Relaxed structures: Rb5AgO2Te

In Rb5AgO2Te, one Ag atom in 4 was replaced by Zn, Cd or Pb. All runs used one cell of 36 atoms, in which the atoms and the lattice relaxed.

Rb5AgO2Te (P4/mmm), relaxed in SOGGA (VASP):
{"group": "P4/mmm", "cell": {"a": 5.601, "c": 9.476}, "sites": [["Ag", "1b", 0, 0, 0.5], ["O", "2g", 0, 0, 0.2898], ["Rb", "1a", 0, 0, 0], ["Rb", "4i", 0, 0.5, 0.26], ["Te", "1c", 0.5, 0.5, 0]]}

Zn substituting for Ag in Rb5AgO2Te (P4/mmm), 1 in 4, spin-polarized, relaxed in r2SCAN (our DFT code):
{"group": "I4/mmm", "cell": {"a": 11.347, "c": 19.162}, "sites": [["Ag", "2b", 0, 0, 0.5], ["Ag", "4c", 0, 0.5, 0], ["O", "4e", 0, 0, 0.0918], ["O", "4e", 0, 0, 0.3946], ["O", "8g", 0, 0.5, 0.1054], ["Rb", "4d", 0, 0.5, 0.25], ["Rb", "4e", 0, 0, 0.252], ["Rb", "16n", 0, 0.2498, 0.3828], ["Rb", "16n", 0, 0.2555, 0.1202], ["Te", "8f", 0.25, 0.25, 0.25], ["Zn", "2a", 0, 0, 0]]}

Zn substituting for Ag in Rb5AgO2Te (P4/mmm), 1 in 4, spin-polarized, relaxed in PBEsol (our DFT code):
{"group": "I4/mmm", "cell": {"a": 11.25, "c": 18.942}, "sites": [["Ag", "2b", 0, 0, 0.5], ["Ag", "4c", 0, 0.5, 0], ["O", "4e", 0, 0, 0.0929], ["O", "4e", 0, 0, 0.3942], ["O", "8g", 0, 0.5, 0.1058], ["Rb", "4d", 0, 0.5, 0.25], ["Rb", "4e", 0, 0, 0.2521], ["Rb", "16n", 0, 0.2498, 0.3825], ["Rb", "16n", 0, 0.2553, 0.1205], ["Te", "8f", 0.25, 0.25, 0.25], ["Zn", "2a", 0, 0, 0]]}

Zn substituting for Ag in Rb5AgO2Te (P4/mmm), 1 in 4, spin-polarized, relaxed in SOGGA (VASP):
{"group": "I4/mmm", "cell": {"a": 11.236, "c": 18.916}, "sites": [["Ag", "2b", 0, 0, 0.5], ["Ag", "4c", 0, 0.5, 0], ["O", "4e", 0, 0, 0.0933], ["O", "4e", 0, 0, 0.3943], ["O", "8g", 0, 0.5, 0.1057], ["Rb", "4d", 0, 0.5, 0.25], ["Rb", "4e", 0, 0, 0.2521], ["Rb", "16n", 0, 0.2498, 0.3825], ["Rb", "16n", 0, 0.2553, 0.1206], ["Te", "8f", 0.25, 0.25, 0.25], ["Zn", "2a", 0, 0, 0]]}

Zn substituting for Ag in Rb5AgO2Te (P4/mmm), 1 in 4, spin-polarized, relaxed in HSE06 (our DFT code):
{"group": "I4/mmm", "cell": {"a": 11.372, "c": 19.311}, "sites": [["Ag", "2b", 0, 0, 0.5], ["Ag", "4c", 0, 0.5, 0], ["O", "4e", 0, 0, 0.0912], ["O", "4e", 0, 0, 0.3954], ["O", "8g", 0, 0.5, 0.1047], ["Rb", "4d", 0, 0.5, 0.25], ["Rb", "4e", 0, 0, 0.2535], ["Rb", "16n", 0, 0.2499, 0.382], ["Rb", "16n", 0, 0.2559, 0.1212], ["Te", "8f", 0.25, 0.25, 0.25], ["Zn", "2a", 0, 0, 0]]}

Cd substituting for Ag in Rb5AgO2Te (P4/mmm), 1 in 4, spin-polarized, relaxed in r2SCAN (our DFT code):
{"group": "I4/mmm", "cell": {"a": 11.355, "c": 19.314}, "sites": [["Ag", "2b", 0, 0, 0.5], ["Ag", "4c", 0, 0.5, 0], ["Cd", "2a", 0, 0, 0], ["O", "4e", 0, 0, 0.1033], ["O", "4e", 0, 0, 0.3956], ["O", "8g", 0, 0.5, 0.1048], ["Rb", "4d", 0, 0.5, 0.25], ["Rb", "4e", 0, 0, 0.2527], ["Rb", "16n", 0, 0.2497, 0.3826], ["Rb", "16n", 0, 0.2558, 0.123], ["Te", "8f", 0.25, 0.25, 0.25]]}

Cd substituting for Ag in Rb5AgO2Te (P4/mmm), 1 in 4, spin-polarized, relaxed in PBEsol (our DFT code):
{"group": "I4/mmm", "cell": {"a": 11.26, "c": 19.08}, "sites": [["Ag", "2b", 0, 0, 0.5], ["Ag", "4c", 0, 0.5, 0], ["Cd", "2a", 0, 0, 0], ["O", "4e", 0, 0, 0.1039], ["O", "4e", 0, 0, 0.3951], ["O", "8g", 0, 0.5, 0.1053], ["Rb", "4d", 0, 0.5, 0.25], ["Rb", "4e", 0, 0, 0.2529], ["Rb", "16n", 0, 0.2497, 0.3825], ["Rb", "16n", 0, 0.2559, 0.1232], ["Te", "8f", 0.25, 0.25, 0.25]]}

Cd substituting for Ag in Rb5AgO2Te (P4/mmm), 1 in 4, spin-polarized, relaxed in SOGGA (VASP):
{"group": "I4/mmm", "cell": {"a": 11.244, "c": 19.067}, "sites": [["Ag", "2b", 0, 0, 0.5], ["Ag", "4c", 0, 0.5, 0], ["Cd", "2a", 0, 0, 0], ["O", "4e", 0, 0, 0.1046], ["O", "4e", 0, 0, 0.3952], ["O", "8g", 0, 0.5, 0.1051], ["Rb", "4d", 0, 0.5, 0.25], ["Rb", "4e", 0, 0, 0.2531], ["Rb", "16n", 0, 0.2498, 0.3825], ["Rb", "16n", 0, 0.2558, 0.1234], ["Te", "8f", 0.25, 0.25, 0.25]]}

Cd substituting for Ag in Rb5AgO2Te (P4/mmm), 1 in 4, spin-polarized, relaxed in HSE06 (our DFT code):
{"group": "I4/mmm", "cell": {"a": 11.383, "c": 19.436}, "sites": [["Ag", "2b", 0, 0, 0.5], ["Ag", "4c", 0, 0.5, 0], ["Cd", "2a", 0, 0, 0], ["O", "4e", 0, 0, 0.102], ["O", "4e", 0, 0, 0.3961], ["O", "8g", 0, 0.5, 0.1042], ["Rb", "4d", 0, 0.5, 0.25], ["Rb", "4e", 0, 0, 0.2532], ["Rb", "16n", 0, 0.2497, 0.3818], ["Rb", "16n", 0, 0.2565, 0.1238], ["Te", "8f", 0.25, 0.25, 0.25]]}

Pb substituting for Ag in Rb5AgO2Te (P4/mmm), 1 in 4, spin-polarized, relaxed in r2SCAN (our DFT code):
{"group": "Imm2", "cell": {"a": 11.313, "b": 19.158, "c": 11.482}, "sites": [["Ag", "2a", 0, 0, 0.4969], ["Ag", "2b", 0, 0.5, 0.4951], ["Ag", "2b", 0, 0.5, 0.9985], ["O", "4d", 0, 0.0928, 0.9771], ["O", "4d", 0, 0.1054, 0.4985], ["O", "4d", 0, 0.3947, 0.9974], ["O", "4d", 0, 0.3949, 0.4965], ["Pb", "2a", 0, 0, 0.081], ["Rb", "4d", 0, 0.1146, 0.7429], ["Rb", "4d", 0, 0.1354, 0.2681], ["Rb", "4d", 0, 0.2492, 0.9901], ["Rb", "4d", 0, 0.2521, 0.5117], ["Rb", "4d", 0, 0.3798, 0.2473], ["Rb", "4d", 0, 0.3851, 0.7472], ["Rb", "8e", 0.249, 0.3809, 0.4978], ["Rb", "8e", 0.2493, 0.3814, 0.9948], ["Te", "8e", 0.2461, 0.2477, 0.747]]}

Pb substituting for Ag in Rb5AgO2Te (P4/mmm), 1 in 4, spin-polarized, relaxed in PBEsol (our DFT code):
{"group": "Imm2", "cell": {"a": 11.218, "b": 18.946, "c": 11.383}, "sites": [["Ag", "2a", 0, 0, 0.4962], ["Ag", "2b", 0, 0.5, 0.4952], ["Ag", "2b", 0, 0.5, 0.9989], ["O", "4d", 0, 0.0941, 0.9767], ["O", "4d", 0, 0.1058, 0.498], ["O", "4d", 0, 0.3943, 0.9978], ["O", "4d", 0, 0.3945, 0.4964], ["Pb", "2a", 0, 0, 0.0808], ["Rb", "4d", 0, 0.1152, 0.7427], ["Rb", "4d", 0, 0.1358, 0.2677], ["Rb", "4d", 0, 0.2495, 0.9891], ["Rb", "4d", 0, 0.2521, 0.5131], ["Rb", "4d", 0, 0.379, 0.2475], ["Rb", "4d", 0, 0.3856, 0.7474], ["Rb", "8e", 0.2489, 0.3805, 0.498], ["Rb", "8e", 0.2492, 0.3813, 0.9948], ["Te", "8e", 0.2454, 0.2479, 0.7471]]}

Pb substituting for Ag in Rb5AgO2Te (P4/mmm), 1 in 4, spin-polarized, relaxed in SOGGA (VASP):
{"group": "Imm2", "cell": {"a": 11.201, "b": 18.929, "c": 11.355}, "sites": [["Ag", "2a", 0, 0, 0.4956], ["Ag", "2b", 0, 0.5, 0.4952], ["Ag", "2b", 0, 0.5, 0.9988], ["O", "4d", 0, 0.0939, 0.9776], ["O", "4d", 0, 0.1057, 0.4977], ["O", "4d", 0, 0.3945, 0.9978], ["O", "4d", 0, 0.3946, 0.4964], ["Pb", "2a", 0, 0, 0.0822], ["Rb", "4d", 0, 0.115, 0.7426], ["Rb", "4d", 0, 0.1364, 0.2671], ["Rb", "4d", 0, 0.2496, 0.989], ["Rb", "4d", 0, 0.2521, 0.5131], ["Rb", "4d", 0, 0.3792, 0.2475], ["Rb", "4d", 0, 0.3856, 0.7474], ["Rb", "8e", 0.2488, 0.3804, 0.4985], ["Rb", "8e", 0.2493, 0.3814, 0.9942], ["Te", "8e", 0.2452, 0.2476, 0.7471]]}

Pb substituting for Ag in Rb5AgO2Te (P4/mmm), 1 in 4, spin-polarized, relaxed in HSE06 (our DFT code):
{"group": "Imm2", "cell": {"a": 11.328, "b": 19.252, "c": 11.544}, "sites": [["Ag", "2a", 0, 0, 0.4982], ["Ag", "2b", 0, 0.5, 0.4952], ["Ag", "2b", 0, 0.5, 0.999], ["O", "4d", 0, 0.0916, 0.9731], ["O", "4d", 0, 0.1049, 0.4993], ["O", "4d", 0, 0.3952, 0.9978], ["O", "4d", 0, 0.3953, 0.4963], ["Pb", "2a", 0, 0, 0.076], ["Rb", "4d", 0, 0.1162, 0.7423], ["Rb", "4d", 0, 0.1331, 0.27], ["Rb", "4d", 0, 0.2496, 0.99], ["Rb", "4d", 0, 0.2526, 0.512], ["Rb", "4d", 0, 0.3783, 0.2478], ["Rb", "4d", 0, 0.3844, 0.7475], ["Rb", "8e", 0.249, 0.3801, 0.9965], ["Rb", "8e", 0.2491, 0.3808, 0.4971], ["Te", "8e", 0.2469, 0.2487, 0.7472]]}
